Relaxed structures: ScPdAu4

In ScPdAu4, every Pd atom was replaced by Zn or Rh. Each began in the structure of ScPdAu4, and the atoms and the lattice relaxed within its symmetry.

ScPdAu4 (C2/m), relaxed in LDA (VASP):
{"group": "C2/m", "cell": {"a": 4.996, "b": 8.556, "c": 4.97, "beta": 112.12}, "sites": [["Au", "4g", 0, 0.3355, 0], ["Au", "4h", 0, 0.1658, 0.5], ["Pd", "2d", 0, 0.5, 0.5], ["Sc", "2a", 0, 0, 0]]}

ScPdAu4 (C2/m), relaxed in TM (VASP):
{"group": "C2/m", "cell": {"a": 5.05, "b": 8.643, "c": 5.023, "beta": 112.07}, "sites": [["Au", "4g", 0, 0.3352, 0], ["Au", "4h", 0, 0.1664, 0.5], ["Pd", "2d", 0, 0.5, 0.5], ["Sc", "2a", 0, 0, 0]]}

ScZnAu4 (Cmmm), relaxed in r2SCAN (our DFT code):
{"group": "Cmmm", "cell": {"a": 4.901, "b": 8.766, "c": 4.875}, "sites": [["Au", "4i", 0, 0.3392, 0], ["Au", "4j", 0, 0.1632, 0.5], ["Sc", "2a", 0, 0, 0], ["Zn", "2c", 0, 0.5, 0.5]]}

ScZnAu4 (Cmmm), relaxed in TM (VASP):
{"group": "Cmmm", "cell": {"a": 4.83, "b": 8.809, "c": 4.815}, "sites": [["Au", "4i", 0, 0.3389, 0], ["Au", "4j", 0, 0.1636, 0.5], ["Sc", "2a", 0, 0, 0], ["Zn", "2c", 0, 0.5, 0.5]]}

ScRhAu4 (C2/m), relaxed in LDA (VASP):
{"group": "C2/m", "cell": {"a": 4.991, "b": 8.528, "c": 4.939, "beta": 112.33}, "sites": [["Au", "4g", 0, 0.3366, 0], ["Au", "4h", 0, 0.1669, 0.5], ["Rh", "2d", 0, 0.5, 0.5], ["Sc", "2a", 0, 0, 0]]}

ScRhAu4 (C2/m), relaxed in r2SCAN (our DFT code):
{"group": "C2/m", "cell": {"a": 5.071, "b": 8.677, "c": 5.018, "beta": 112.56}, "sites": [["Au", "4g", 0, 0.3366, 0], ["Au", "4h", 0, 0.1666, 0.5], ["Rh", "2d", 0, 0.5, 0.5], ["Sc", "2a", 0, 0, 0]]}

ScRhAu4 (C2/m), relaxed in TM (VASP):
{"group": "C2/m", "cell": {"a": 5.043, "b": 8.614, "c": 4.994, "beta": 112.26}, "sites": [["Au", "4g", 0, 0.3362, 0], ["Au", "4h", 0, 0.1674, 0.5], ["Rh", "2d", 0, 0.5, 0.5], ["Sc", "2a", 0, 0, 0]]}
